Relaxed structures: FeIr4ZnGa2

One point defect at a time was put into FeIr4ZnGa2: Zn vacancy; N interstitial. The perfect cell has 32 atoms. Its lattice was held, and the atoms relaxed.

FeIr4ZnGa2 (P4/mmm), spin-polarized, relaxed in r2SCAN:
{"group": "P4/mmm", "cell": {"a": 4.26, "c": 6.005}, "sites": [["Fe", "1a", 0, 0, 0], ["Ga", "1b", 0, 0, 0.5], ["Ga", "1c", 0.5, 0.5, 0], ["Ir", "4i", 0, 0.5, 0.248], ["Zn", "1d", 0.5, 0.5, 0.5]]}

A neutral Zn vacancy in FeIr4ZnGa2 (P4/mmm), 32-atom cell, spin-polarized, relaxed in r2SCAN:
{"group": "I4/mmm", "cell": {"a": 8.521, "c": 12.011}, "sites": [["Fe", "8f", 0.25, 0.25, 0.25], ["Ga", "4d", 0, 0.5, 0.25], ["Ga", "4e", 0, 0, 0.255], ["Ga", "8h", 0.2451, 0.2451, 0.5], ["Ir", "16n", 0, 0.2486, 0.1254], ["Ir", "16n", 0, 0.2501, 0.3742], ["Zn", "2a", 0, 0, 0], ["Zn", "4c", 0, 0.5, 0]]}

A neutral Zn vacancy in FeIr4ZnGa2 (P4/mmm), 32-atom cell, spin-polarized, relaxed in PBEsol:
{"group": "I4/mmm", "cell": {"a": 8.482, "c": 11.979}, "sites": [["Fe", "8f", 0.25, 0.25, 0.25], ["Ga", "4d", 0, 0.5, 0.25], ["Ga", "4e", 0, 0, 0.2546], ["Ga", "8h", 0.2454, 0.2454, 0.5], ["Ir", "16n", 0, 0.2486, 0.1257], ["Ir", "16n", 0, 0.2498, 0.374], ["Zn", "2a", 0, 0, 0], ["Zn", "4c", 0, 0.5, 0]]}

A neutral N interstitial in FeIr4ZnGa2 (P4/mmm), 32-atom cell, spin-polarized, relaxed in r2SCAN:
33
Lattice="4.2605 4.2605 6.0054 -4.2605 4.2605 -6.0054 -4.2605 -4.2605 6.0054" pbc="T T T"
Zn -2.161 6.357 -2.981
Ir -4.348 2.077 -1.481
Ir -2.408 4.088 -1.448
Fe -0.016 0.039 0.037
Ga -2.193 2.072 0.04
Fe -0.047 4.243 -0.037
Ir -6.463 -0.029 1.517
Ir -2.128 -0.009 1.477
Ir -4.296 2.138 1.517
Ir -0.036 2.146 1.508
Ir -2.171 4.259 1.48
Ir -0.063 6.367 1.48
Ga -4.205 -0.12 2.763
Zn -2.194 -2.131 3.02
Ga -0.086 -0.026 2.981
Zn -2.142 2.121 3
Ga -0.053 4.248 3.012
Zn 2.075 6.338 3
N -4.91 0.585 4.34
Ir -0.025 2.113 4.535
Ir 2.083 4.221 4.535
Ir -2.142 4.284 4.525
Ir -4.332 -2.196 4.554
Ir -2.129 0.007 4.554
Ir -4.153 2.344 4.558
Ga -2.178 -2.147 6.026
Fe -0.103 -0.048 6.043
Ga -2.136 2.128 6.045
Ga 2.066 2.13 6.029
Fe -0.056 4.252 6
Ir -2.211 -0.028 7.513
Ir -0.055 2.064 7.483
Ga -0.039 0.021 8.986

A neutral N interstitial in FeIr4ZnGa2 (P4/mmm), 32-atom cell, spin-polarized, relaxed in PBEsol:
33
Lattice="4.2411 4.2411 5.9895 -4.2411 4.2411 -5.9895 -4.2411 -4.2411 5.9895" pbc="T T T"
Zn -2.15 6.327 -2.969
Ir -4.326 2.069 -1.479
Ir -2.4 4.075 -1.432
Fe -0.012 0.042 0.039
Ga -2.185 2.061 0.04
Fe -0.055 4.232 -0.042
Ir -6.43 -0.025 1.511
Ir -2.115 -0.012 1.463
Ir -4.28 2.125 1.511
Ir -0.037 2.144 1.495
Ir -2.161 4.238 1.477
Ir -0.061 6.338 1.477
Ga -4.186 -0.12 2.754
Zn -2.187 -2.119 3.01
Ga -0.086 -0.019 2.97
Zn -2.136 2.105 2.992
Ga -0.05 4.227 3.007
Zn 2.072 6.313 2.992
N -4.876 0.57 4.35
Ir -4.312 -2.184 4.548
Ir -2.122 0.007 4.548
Ir -0.025 2.102 4.526
Ir 2.074 4.202 4.526
Ir -2.133 4.262 4.51
Ir -4.14 2.335 4.558
Ga -2.168 -2.138 6.007
Fe -0.107 -0.053 6.029
Ga -2.125 2.121 6.03
Ga 2.064 2.112 6.003
Fe -0.056 4.233 5.982
Ir -2.208 -0.027 7.485
Ir -0.052 2.05 7.452
Ga -0.045 0.022 8.96
